Relaxed structures: Sc4GeTe4

Films of Sc4GeTe4 with (110) faces were cut to different thicknesses. Each has the bulk's composition, and bare surfaces. Indices refer to the conventional cell of the ordered crystal (C2/m). The in-plane lattice was held at the bulk's, and all atoms relaxed.

The (110) surface of Sc4GeTe4 (C2/m), 3.8 Å film, relaxed in r2SCAN:
9
Lattice="7.1466 0.0105 0 -2.2764 8.8218 0 0 0 16.0931" pbc="T T F"
Te 5.116 0.098 6.193
Te 1.879 3.622 7.278
Sc -0.165 1.718 7.648
Sc 3.883 6.737 7.886
Ge -1.115 8.184 8.047
Sc 3.31 0.819 8.207
Sc 0.211 5.827 8.445
Te 5.314 3.934 8.815
Te 2.077 7.458 9.9

The (110) surface of Sc4GeTe4 (C2/m), 3.8 Å film, relaxed in PBEsol:
9
Lattice="7.0082 0.0028 0 -2.2416 8.6638 0 0 0 16.0931" pbc="T T F"
Te 5.012 0.062 6.198
Te 1.873 3.658 7.281
Sc -0.137 1.696 7.612
Sc 3.753 6.548 7.871
Ge -1.102 8.036 8.047
Sc 3.292 0.863 8.222
Sc 0.175 5.712 8.481
Te 5.173 3.753 8.812
Te 2.033 7.349 9.895

The (110) surface of Sc4GeTe4 (C2/m), 7.6 Å film, relaxed in r2SCAN:
18
Lattice="7.1466 0.0105 0 -2.2764 8.8218 0 0 0 19.876" pbc="T T F"
Te 0.497 3.641 6.116
Sc 3.79 7.587 6.937
Te 4.669 1.079 6.996
Sc -0.047 5.717 7.77
Ge -1.162 8.134 8.046
Sc -0.021 1.96 8.321
Te 2.501 6.166 8.923
Sc 1.109 8.779 9.402
Te 5.992 4.329 9.905
Te 2.362 2.589 9.971
Sc 4.969 6.961 10.474
Te 5.853 0.751 10.953
Sc 1.229 4.947 11.555
Ge 0.093 7.595 11.83
Sc 1.255 1.19 12.106
Te 3.685 5.838 12.88
Sc 2.287 8.153 12.939
Te 0.711 3.266 13.76

The (110) surface of Sc4GeTe4 (C2/m), 7.6 Å film, relaxed in PBEsol:
18
Lattice="7.0082 0.0028 0 -2.2416 8.6638 0 0 0 19.876" pbc="T T F"
Te 0.482 3.546 6.169
Sc 3.674 7.416 6.943
Te 4.537 1.057 7.022
Sc -0.079 5.607 7.805
Ge -1.161 8.009 8.066
Sc -0.048 1.916 8.381
Te 2.456 6.005 8.945
Sc 1.097 8.6 9.425
Te 2.355 2.562 9.946
Te 5.83 4.221 9.93
Sc 4.846 6.847 10.451
Te 5.729 0.778 10.931
Sc 1.225 4.865 11.495
Ge 0.096 7.435 11.81
Sc 1.256 1.174 12.071
Te 3.648 5.726 12.854
Sc 2.27 8.031 12.933
Te 0.694 3.235 13.707

The (110) surface of Sc4GeTe4 (C2/m), 11.3 Å film, relaxed in r2SCAN:
27
Lattice="7.1466 0.0105 0 -2.2764 8.8218 0 0 0 23.6589" pbc="T T F"
Te 0.593 3.532 6.107
Sc 3.788 7.692 6.884
Te 4.618 1.138 7.074
Sc -0.057 5.69 7.615
Ge -1.132 8.13 7.978
Sc -0.004 1.927 8.373
Te 2.487 6.171 8.798
Sc 1.108 8.764 9.48
Te 5.92 4.305 9.706
Te 2.284 2.519 10.137
Sc 4.986 6.985 10.355
Te 5.883 0.631 11.015
Sc 1.144 5.084 11.234
Ge 0.046 7.545 11.829
Sc 1.225 1.185 12.425
Te 3.633 5.648 12.643
Sc 2.253 8.117 13.304
Te 0.084 3.75 13.522
Te 3.595 1.975 13.953
Sc -1.015 6.326 14.179
Te 7.029 0.109 14.861
Sc 2.373 4.342 15.286
Ge 1.224 6.96 15.681
Sc 2.426 0.579 16.044
Te 4.898 5.141 16.585
Sc 3.451 7.409 16.775
Te 1.776 2.737 17.551

The (110) surface of Sc4GeTe4 (C2/m), 11.3 Å film, relaxed in PBEsol:
27
Lattice="7.0082 0.0028 0 -2.2416 8.6638 0 0 0 23.6589" pbc="T T F"
Te 0.605 3.414 6.219
Sc 3.67 7.547 6.916
Te 4.482 1.14 7.144
Sc -0.087 5.567 7.685
Ge -1.121 7.999 8.019
Sc -0.018 1.869 8.486
Te 2.445 6.016 8.838
Sc 1.098 8.587 9.529
Te 5.739 4.185 9.757
Te 2.29 2.496 10.165
Sc 4.86 6.861 10.36
Te 5.756 0.651 11.041
Sc 1.104 4.972 11.231
Ge 0.037 7.408 11.829
Sc 1.213 1.18 12.428
Te 3.568 5.504 12.618
Sc 2.223 7.958 13.299
Te 0.026 3.656 13.494
Te 3.585 1.97 13.902
Sc -1.023 6.229 14.13
Te 6.879 0.139 14.821
Sc 2.335 4.283 15.173
Ge 1.195 6.818 15.64
Sc 2.403 0.586 15.974
Te 4.843 5.016 16.515
Sc 3.413 7.272 16.743
Te 1.711 2.739 17.44

The (110) surface of Sc4GeTe4 (C2/m), 15.1 Å film, relaxed in r2SCAN:
36
Lattice="7.1466 0.0105 0 -2.2764 8.8218 0 0 0 27.4418" pbc="T T F"
Te 0.589 3.518 6.077
Sc 3.781 7.704 6.846
Te 4.605 1.143 7.048
Sc -0.058 5.693 7.56
Ge -1.133 8.135 7.935
Sc -0.013 1.924 8.352
Te 2.487 6.162 8.746
Sc 1.109 8.76 9.462
Te 5.894 4.311 9.642
Te 2.256 2.487 10.143
Sc 4.997 7.009 10.291
Te 5.855 0.62 11.008
Sc 1.121 5.066 11.161
Ge 0.057 7.529 11.789
Sc 1.198 1.134 12.47
Te 3.625 5.657 12.572
Sc 2.246 8.118 13.339
Te 0.019 3.713 13.401
Te 3.512 1.918 14.041
Sc -0.993 6.335 14.103
Te 4.775 8.806 14.87
Sc 2.332 4.497 14.972
Ge 1.197 6.923 15.653
Sc 2.409 0.564 16.281
Te 4.822 5.022 16.434
Sc 3.404 7.454 17.151
Te 1.274 3.144 17.299
Te 4.783 1.331 17.8
Sc 0.145 5.692 17.98
Te -1.233 8.291 18.696
Sc 3.543 3.707 19.09
Ge 2.387 6.317 19.507
Sc 1.311 8.76 19.881
Te -1.075 4.488 20.394
Sc 4.619 6.759 20.596
Te 2.941 2.113 21.364

The (110) surface of Sc4GeTe4 (C2/m), 15.1 Å film, relaxed in PBEsol:
36
Lattice="7.0082 0.0028 0 -2.2416 8.6638 0 0 0 27.4418" pbc="T T F"
Te 0.592 3.392 6.228
Sc 3.664 7.552 6.913
Te 4.467 1.137 7.148
Sc -0.087 5.566 7.668
Ge -1.12 8.002 8.007
Sc -0.034 1.86 8.504
Te 2.448 6.001 8.822
Sc 1.101 8.577 9.541
Te 5.715 4.188 9.734
Te 2.262 2.459 10.206
Sc 4.869 6.881 10.331
Te 5.734 0.644 11.064
Sc 1.085 4.954 11.199
Ge 0.048 7.391 11.82
Sc 1.192 1.131 12.508
Te 3.566 5.518 12.576
Sc 2.219 7.962 13.347
Te -0.05 3.609 13.409
Te 3.506 1.915 14.033
Sc -1.005 6.226 14.094
Te 6.898 0.009 14.866
Sc 2.263 4.394 14.933
Ge 1.166 6.798 15.622
Sc 2.371 0.571 16.242
Te 4.731 4.883 16.378
Sc 3.354 7.31 17.111
Te 1.194 3.066 17.236
Te 4.75 1.34 17.708
Sc 0.113 5.611 17.901
Te -1.233 8.188 18.62
Sc 3.49 3.665 18.937
Ge 2.334 6.186 19.435
Sc 1.302 8.623 19.774
Te -1.011 4.388 20.294
Sc 4.558 6.639 20.529
Te 2.864 2.133 21.214
